ScSnF5 (Immm)

The starting structure is a calculated one from the Alexandria database (agm002148222).

r2SCAN: meta-GGA DFT (VASP), gave the structure
HSE06: hybrid DFT (VASP), at the r2SCAN geometry
PBEsol: plane-wave DFT (VASP), relaxed for itself
RPA@r2SCAN: random-phase approximation (VASP), at the r2SCAN geometry

Computing times, on virtual CPUs of a shared Intel Xeon server
Method | k-points | One run
r2SCAN (VASP) | 10×10×10 | not given
r2SCAN (GPAW) | 10×10×10 | 16 min on 8 CPUs
PBEsol (VASP) | 10×10×10 | not given
HSE06 (VASP) | 10×10×10 | not given
RPA@r2SCAN (VASP) | n/a | not given
HSE06+BSE (VASP) | 7×7×7 | not given
One run is the wall time to compute the 7-atom cell from scratch, at fixed geometry with those k-points, plus any analysis of its bands, orbitals and charges, which differs between methods. HSE06 (VASP) takes its exact exchange from every second k-point along each axis. The time of a method with +BSE in its name includes its semilocal bands and screening, but not the run whose gap it borrows. The RPA's time for a cell covers about twenty starts of its program, on the primitive cell and several k-meshes, which count as one run.

A machine-learned potential finds that this structure, once disturbed, distorts and gains at least 21 meV per atom. The RPA's numerical error is about 5 meV per atom in a crystal with a clear gap and 15 in one without, or at times three times that, so it doesn't resolve smaller differences.

Orthorhombic, Immm (No. 71), with a = 4.070 Å, b = 6.945 Å, c = 8.589 Å
F 2b (1/2, 0, 0), 4g (0, 0.294, 0), 4i (0, 0, 0.232)
Sc 2a (0, 0, 0)
Sn 2c (0, 0, 1/2)

Sc has 6 F at 2.00 to 2.04 Å; Sn has 6 F at 2.30 to 2.49 Å.

Band gap (eV): r2SCAN gives 3.35, HSE06 gives 4.22, PBEsol gives 3.01
Formation energy (eV/atom): r2SCAN gives −3.388, PBEsol gives −3.187, RPA@r2SCAN gives −3.275
Volume per atom (Å³): r2SCAN gives 17.34, PBEsol gives 17.18

In r2SCAN the gap is indirect; the valence edge is mainly F p and Sn s; the conduction edge is mainly Sn p. Excitons were added by the Bethe-Salpeter equation (HSE06+BSE, in VASP), on r2SCAN bands moved rigidly to the gap of HSE06. In tests, such excitons' binding energies lay 10 to 90% above those of published calculations. The ions are held still. In a polar crystal their screening weakens the real binding, at times severalfold if it is well under 1 eV. The equation's k-mesh and limited bands can put its refractive index 5% off, or 10% near the absorption edge. HSE06's gap is often 1 to 3 eV too narrow in a wide-gap crystal, and about 1 eV in a thin film, which puts the excitons too low by as much, and an index up to 15% too high. In HSE06+BSE, the lowest direct exciton's binding energy is 0.85 eV, the lowest bright exciton's energy is 4.20 eV and the mean refractive index at 589 nm is 1.78. The binding energy counts from the smallest direct gap, and that exciton is bright.

At 0 K, the machine-learned potential PET-MAD-S 1.6 finds it unstable, with imaginary vibration at the zone centre (down to 108i cm⁻¹).